LiK2BiF6 (R-3)

LiK2BiF6 was built from LiAg2BiCl6 (R3) by replacing Ag by K, then replacing Cl by F.

How was it computed?
The geometry is from PBEsol (our DFT code, 420 eV cutoff) under symmetry constraints. Values from the hybrid HSE06 (our DFT code) and the machine-learned potential PET-MAD-S 1.6 follow a separate relaxation.

Computing times, on virtual CPUs of a shared AMD EPYC server
Method | k-points | One run
PBEsol (our DFT code) | 6×6×6 | 24 s on 1 CPU
r2SCAN (our DFT code) | 6×6×6 | 30 s on 1 CPU
HSE06 (our DFT code) | 3×3×3 | 41 s on 1 CPU
HISS (our DFT code) | 3×3×3 | 45 s on 1 CPU
HSE06 (VASP) | 3×3×3 | not given
PET-MAD-S 1.6 | n/a | under 1 s on 1 CPU
One run is the wall time to compute the 10-atom cell from scratch, at fixed geometry with those k-points, plus any analysis of its bands, orbitals and charges, which differs between methods. Semilocal runs correct the energies, forces and stresses of HSE06 (our DFT code), HISS (our DFT code) and HSE06 (VASP) for a coarse k-mesh, and a single run's time leaves them out.

Spin-orbit coupling is left out of the properties listed below, though the crystal holds Bi. The HSE06 k-mesh is coarse, which can put its gap about 0.05 eV off.

Where are the atoms?
The crystal is trigonal (R-3). Its primitive cell in POSCAR format:
LiK2BiF6
1.0
3.0439 1.7574 4.8452
-3.0439 1.7574 4.8452
0 -3.5148 4.8452
Li F K Bi
1 6 2 1
Direct
0.0008 0.0008 0.0008
0.3028 0.1785 0.7639
0.1785 0.7639 0.3028
0.7639 0.3028 0.1785
0.2377 0.6988 0.8231
0.6988 0.8231 0.2377
0.8231 0.2377 0.6988
0.7563 0.7563 0.7563
0.2453 0.2453 0.2453
0.5008 0.5008 0.5008

Li has 6 F at 2.08 Å; Bi has 6 F at 2.25 Å.

What does the calculation predict?
Property | PBEsol | HSE06 | PET-MAD-S 1.6
Band gap (eV) | 4.73 | 6.21 | n/a
Formation energy (eV/atom) | −2.657 | −2.712 | −2.876
Volume per atom (Å³) | 15.55 | 15.92 | 15.44
Mean static permittivity | 16.1 | n/a | n/a
Harmonic-mean electron mass (m_e) | n/a | 1.613 | n/a
Long-wavelength refractive index | 1.56 | n/a | n/a

In PBEsol the gap is indirect; the valence edge is mainly F p and Bi s; the conduction edge is mainly Bi p.

What is known of its stability?
At 0 K, PBEsol finds it unstable, with imaginary vibration at the zone centre (down to 26i cm⁻¹).